Relaxed structures: TiTaSiGe

A uniaxial stress strained TiTaSiGe along [100]. Positive strain is tensile. Indices refer to the conventional cell of the ordered crystal (Pmmm). The atoms and the rest of the lattice relaxed, so that the only stress is the imposed one.

TiTaSiGe (Pmmm), -2% uniaxial strain along [100], relaxed in PBE (GPAW):
{"group": "Pmmm", "cell": {"a": 3.543, "b": 4.673, "c": 7.673}, "sites": [["Ge", "2t", 0.5, 0.5, 0.2443], ["Si", "2q", 0, 0, 0.2548], ["Ta", "1b", 0.5, 0, 0], ["Ta", "1g", 0, 0.5, 0.5], ["Ti", "1d", 0.5, 0, 0.5], ["Ti", "1e", 0, 0.5, 0]]}

TiTaSiGe (Pmmm), -1% uniaxial strain along [100], relaxed in PBE (GPAW):
{"group": "Pmmm", "cell": {"a": 3.579, "b": 4.669, "c": 7.621}, "sites": [["Ge", "2t", 0.5, 0.5, 0.2442], ["Si", "2q", 0, 0, 0.2549], ["Ta", "1b", 0.5, 0, 0], ["Ta", "1g", 0, 0.5, 0.5], ["Ti", "1d", 0.5, 0, 0.5], ["Ti", "1e", 0, 0.5, 0]]}

TiTaSiGe (Pmmm), +1% uniaxial strain along [100], relaxed in PBE (GPAW):
{"group": "Pmmm", "cell": {"a": 3.651, "b": 4.658, "c": 7.53}, "sites": [["Ge", "2t", 0.5, 0.5, 0.2442], ["Si", "2q", 0, 0, 0.2551], ["Ta", "1b", 0.5, 0, 0], ["Ta", "1g", 0, 0.5, 0.5], ["Ti", "1d", 0.5, 0, 0.5], ["Ti", "1e", 0, 0.5, 0]]}

TiTaSiGe (Pmmm), +2% uniaxial strain along [100], relaxed in PBE (GPAW):
{"group": "Pmmm", "cell": {"a": 3.687, "b": 4.654, "c": 7.486}, "sites": [["Ge", "2t", 0.5, 0.5, 0.2441], ["Si", "2q", 0, 0, 0.2552], ["Ta", "1b", 0.5, 0, 0], ["Ta", "1g", 0, 0.5, 0.5], ["Ti", "1d", 0.5, 0, 0.5], ["Ti", "1e", 0, 0.5, 0]]}

TiTaSiGe (Pmmm), +2% uniaxial strain along [100], other dimensions held, relaxed in PBE (GPAW):
{"group": "Pmmm", "cell": {"a": 3.687, "b": 4.663, "c": 7.575}, "sites": [["Ge", "2t", 0.5, 0.5, 0.2444], ["Si", "2q", 0, 0, 0.2549], ["Ta", "1b", 0.5, 0, 0], ["Ta", "1g", 0, 0.5, 0.5], ["Ti", "1d", 0.5, 0, 0.5], ["Ti", "1e", 0, 0.5, 0]]}
